V5Ru6Si (Cmmm)

The starting structure is a calculated one from the Alexandria database (agm006072566).

Method
Our DFT code relaxed the cell in r2SCAN, with our DFT code's soft PAW datasets, plane waves to 500 eV, Gaussian smearing of 0.1 eV. That geometry also served for the hybrid HSE06 (our DFT code). A copy was also relaxed with PBEsol (our DFT code) and the machine-learned potential MACE-MPA-0.

Computing times, on virtual CPUs of a shared AMD EPYC server
Method | k-points | One run
r2SCAN (our DFT code) | 8×8×5 | 72 s on 1 CPU
r2SCAN (VASP) | 8×8×5 | not given
PBEsol (our DFT code) | 8×8×5 | 59 s on 1 CPU
r2SCAN (our DFT code, second run) | 8×8×5 | 58 s on 1 CPU
HSE06 (our DFT code) | 8×8×5 | 82 s on 12 CPUs
MACE-MPA-0 | n/a | under 1 s on 1 CPU
One run is the wall time to compute the 12-atom cell from scratch, at fixed geometry with those k-points, plus any analysis of its bands, orbitals and charges, which differs between methods.

HSE06 tends to make a metal's bands too wide and its moments too large, so a GGA is often nearer to measurement. The density of states is a broadened average over interpolated bands, and can be 20% or more from the value at the Fermi level itself.

Structure
The crystal is orthorhombic, Cmmm (No. 65), with a = 4.177 Å, b = 12.734 Å, c = 5.923 Å. Its sites are Si 2d (0, 0, 1/2); V 2a (0, 0, 0), 4i (0, 0.3297, 0), 4j (0, 0.3284, 1/2); Ru 4l (0, 1/2, 0.257), 8n (0, 0.1600, 0.254).

Properties
Property | r2SCAN | HSE06 | PBEsol | MACE-MPA-0
Formation energy (eV/atom) | −0.423 | n/a | −0.373 | −0.365
Volume per atom (Å³) | 13.13 | n/a | 12.95 | 13.34
Bulk modulus (GPa) | n/a | n/a | 278 | 240
Density of states within 0.4 eV of E_F (states/eV per atom) | 1.01 | 0.73 | 1.04 | n/a
Shear modulus (GPa) | n/a | n/a | 84 | 62
Debye temperature from elasticity (K) | n/a | n/a | 425 | 367
Highest phonon at Γ (cm⁻¹) | n/a | n/a | 360 | 355

It has no band gap in r2SCAN, and the states at the Fermi level are mainly V d and Ru d. It has none in HSE06 either.

Stability
At 0 K, PBEsol finds no imaginary vibration at the zone centre.